Relaxed structures: CoNi3Cu4

One point defect at a time was put into CoNi3Cu4: Co vacancy; Ni-on-Co antisite; Cu-on-Co antisite. The perfect cell has 32 atoms. Its lattice was held, and the atoms relaxed.

A neutral Co vacancy in CoNi3Cu4 (P4mm), 32-atom cell, spin-polarized, relaxed in r2SCAN:
{"group": "I4mm", "cell": {"a": 7.046, "c": 14.2}, "sites": [["Co", "2a", 0, 0, 0.9948], ["Co", "4b", 0, 0.5, 0.4936], ["Cu", "2a", 0, 0, 0.2526], ["Cu", "2a", 0, 0, 0.751], ["Cu", "4b", 0, 0.5, 0.2534], ["Cu", "8c", 0.2499, 0.2499, 0.7521], ["Cu", "8d", 0, 0.2476, 0.6212], ["Cu", "8d", 0, 0.2514, 0.1239], ["Ni", "8c", 0.2489, 0.2489, 0.9964], ["Ni", "8d", 0, 0.2449, 0.3809], ["Ni", "8d", 0, 0.2503, 0.8786]]}

A neutral Co vacancy in CoNi3Cu4 (P4mm), 32-atom cell, spin-polarized, relaxed in PBEsol:
{"group": "I4mm", "cell": {"a": 7.013, "c": 14.099}, "sites": [["Co", "2a", 0, 0, 0.9949], ["Co", "4b", 0, 0.5, 0.4942], ["Cu", "2a", 0, 0, 0.2527], ["Cu", "2a", 0, 0, 0.7508], ["Cu", "4b", 0, 0.5, 0.2534], ["Cu", "8c", 0.2499, 0.2499, 0.7522], ["Cu", "8d", 0, 0.2478, 0.6209], ["Cu", "8d", 0, 0.2511, 0.1235], ["Ni", "8c", 0.2491, 0.2491, 0.997], ["Ni", "8d", 0, 0.2455, 0.3808], ["Ni", "8d", 0, 0.2503, 0.8785]]}

A neutral Ni-on-Co antisite in CoNi3Cu4 (P4mm), 32-atom cell, spin-polarized, relaxed in r2SCAN:
{"group": "I4mm", "cell": {"a": 7.046, "c": 14.2}, "sites": [["Co", "2a", 0, 0, 0.9948], ["Co", "4b", 0, 0.5, 0.4953], ["Cu", "2a", 0, 0, 0.2526], ["Cu", "2a", 0, 0, 0.7515], ["Cu", "4b", 0, 0.5, 0.2521], ["Cu", "8c", 0.25, 0.25, 0.2523], ["Cu", "8d", 0, 0.2497, 0.6232], ["Cu", "8d", 0, 0.25, 0.1243], ["Ni", "2a", 0, 0, 0.4968], ["Ni", "8c", 0.2486, 0.2486, 0.9962], ["Ni", "8d", 0, 0.2497, 0.3787], ["Ni", "8d", 0, 0.2503, 0.8777]]}

A neutral Ni-on-Co antisite in CoNi3Cu4 (P4mm), 32-atom cell, spin-polarized, relaxed in PBEsol:
{"group": "I4mm", "cell": {"a": 7.013, "c": 14.099}, "sites": [["Co", "2a", 0, 0, 0.9943], ["Co", "4b", 0, 0.5, 0.4943], ["Cu", "2a", 0, 0, 0.252], ["Cu", "2a", 0, 0, 0.7518], ["Cu", "4b", 0, 0.5, 0.2523], ["Cu", "8c", 0.2499, 0.2499, 0.2522], ["Cu", "8d", 0, 0.2501, 0.1233], ["Cu", "8d", 0, 0.2502, 0.623], ["Ni", "2a", 0, 0, 0.4979], ["Ni", "8c", 0.249, 0.249, 0.9972], ["Ni", "8d", 0, 0.2493, 0.3785], ["Ni", "8d", 0, 0.2502, 0.8785]]}

A neutral Cu-on-Co antisite in CoNi3Cu4 (P4mm), 32-atom cell, spin-polarized, relaxed in r2SCAN:
{"group": "I4mm", "cell": {"a": 7.046, "c": 14.2}, "sites": [["Co", "2a", 0, 0, 0.9943], ["Co", "4b", 0, 0.5, 0.4938], ["Cu", "2a", 0, 0, 0.2523], ["Cu", "2a", 0, 0, 0.5003], ["Cu", "2a", 0, 0, 0.7515], ["Cu", "4b", 0, 0.5, 0.2524], ["Cu", "8c", 0.25, 0.25, 0.2521], ["Cu", "8d", 0, 0.2498, 0.1239], ["Cu", "8d", 0, 0.2513, 0.6237], ["Ni", "8c", 0.2474, 0.2474, 0.9964], ["Ni", "8d", 0, 0.2497, 0.3781], ["Ni", "8d", 0, 0.2498, 0.878]]}

A neutral Cu-on-Co antisite in CoNi3Cu4 (P4mm), 32-atom cell, spin-polarized, relaxed in PBEsol:
{"group": "I4mm", "cell": {"a": 7.013, "c": 14.099}, "sites": [["Co", "2a", 0, 0, 0.9945], ["Co", "4b", 0, 0.5, 0.4941], ["Cu", "2a", 0, 0, 0.2524], ["Cu", "2a", 0, 0, 0.4996], ["Cu", "2a", 0, 0, 0.7515], ["Cu", "4b", 0, 0.5, 0.2524], ["Cu", "8c", 0.25, 0.25, 0.2522], ["Cu", "8d", 0, 0.2498, 0.1235], ["Cu", "8d", 0, 0.2517, 0.6234], ["Ni", "8c", 0.2477, 0.2477, 0.9971], ["Ni", "8d", 0, 0.2499, 0.8781], ["Ni", "8d", 0, 0.2503, 0.378]]}
